Computed properties of BeZnTe2 (Pmc21)

The starting structure is a calculated one from the Alexandria database (agm003048496).

We optimised the atoms and lattice with plane-wave r2SCAN in our DFT code, keeping the symmetry. For comparison we relaxed it with the hybrid HSE06 (VASP) and PBEsol (our DFT code).

Computing times, on virtual CPUs of a shared AMD EPYC server
Method | k-points | One run
r2SCAN (our DFT code) | 6×4×4 | 53 s on 1 CPU
PBEsol (our DFT code) | 6×4×4 | 41 s on 1 CPU
r2SCAN+rVV10 (VASP) | 6×4×4 | not given
LMBJ (VASP) | 6×4×4 | not given
HSE06 (VASP) | 4×3×3 | not given
HSEsol (VASP) | 4×3×3 | not given
One run is the wall time to compute the 8-atom cell from scratch, at fixed geometry with those k-points, plus any analysis of its bands, orbitals and charges, which differs between methods. Semilocal runs correct the energies, forces and stresses of HSE06 (VASP) and HSEsol (VASP) for a coarse k-mesh, and a single run's time leaves them out.

Spin-orbit coupling is left out of the properties listed below, though the crystal holds Te. For the thermal conductivity, force constants were fitted to randomly displaced supercells, with k-meshes of their own, for the phonons' Boltzmann equation with three-phonon, four-phonon and isotope scattering. The crystal is perfect, ordered and at its 0 K volume, and conduction and scattering by electrons are left out. With r2SCAN or PBEsol, half of about 90 measured crystals came within a fifth and nine in ten within a factor of 2, not counting the softest and most anharmonic, for which no value is given. A random alloy can conduct several times less than an ordered one, and tens of times less if its masses differ widely. A learned potential lacks long-range dipole forces, and is typically 10 to 25% from DFT. The HSE06 k-mesh is coarse, which can put its gap about 0.05 eV off.

The crystal is orthorhombic, Pmc21 (No. 26), with a = 4.139 Å, b = 7.201 Å, c = 6.843 Å. Its sites are Be 2b (1/2, 0.662, 0.003); Zn 2a (0, 0.170, 0.000); Te 2a (0, 0.180, 0.615), 2b (1/2, 0.348, 0.143).

Method | Band gap (eV) | Formation energy (eV/atom) | Volume per atom (Å³) | Mean lattice thermal conductivity at 300 K (W/(m K))
r2SCAN | 2.04 | −0.497 | 25.50 | 16.4
HSE06 | 2.41 | −0.530 | 25.48 | n/a
PBEsol | 1.58 | −0.360 | 24.82 | 17.8

In r2SCAN the gap is indirect; the valence edge is mainly Te p.

At 0 K, r2SCAN finds no imaginary vibration at the zone centre.